Relaxed structures: Au

Shear strain was applied to pure Au between [1-100] and [0001]. The strain is the decrease of the right angle between them, in hundredths of a radian. Only the atoms relaxed in the strained cells.

Au (P63/mmc), +1.8% shear strain between [1-100] and [0001], relaxed in PBE (VASP):
{"group": "C2/m", "cell": {"a": 5.045, "b": 2.912, "c": 4.903, "beta": 91.03}, "sites": [["Au", "4i", 0.1673, 0.5, 0.75]]}

Au (P63/mmc), +1.8% shear strain between [1-100] and [0001], relaxed in r2SCAN (VASP):
{"group": "C2/m", "cell": {"a": 5.008, "b": 2.891, "c": 4.873, "beta": 91.03}, "sites": [["Au", "4i", 0.1669, 0.5, 0.75]]}

Au (P63/mmc), +3.6% shear strain between [1-100] and [0001], relaxed in PBE (VASP):
{"group": "C2/m", "cell": {"a": 5.045, "b": 2.912, "c": 4.904, "beta": 92.06}, "sites": [["Au", "4i", 0.1687, 0.5, 0.7499]]}

Au (P63/mmc), +3.6% shear strain between [1-100] and [0001], relaxed in r2SCAN (VASP):
{"group": "C2/m", "cell": {"a": 5.008, "b": 2.891, "c": 4.874, "beta": 92.06}, "sites": [["Au", "4i", 0.1677, 0.5, 0.75]]}

Au (P63/mmc), +5.4% shear strain between [1-100] and [0001], relaxed in PBE (VASP):
{"group": "C2/m", "cell": {"a": 5.046, "b": 2.912, "c": 4.905, "beta": 93.09}, "sites": [["Au", "4i", 0.17, 0.5, 0.7498]]}

Au (P63/mmc), +5.4% shear strain between [1-100] and [0001], relaxed in r2SCAN (VASP):
{"group": "C2/m", "cell": {"a": 5.009, "b": 2.891, "c": 4.875, "beta": 93.09}, "sites": [["Au", "4i", 0.1702, 0.5, 0.7498]]}
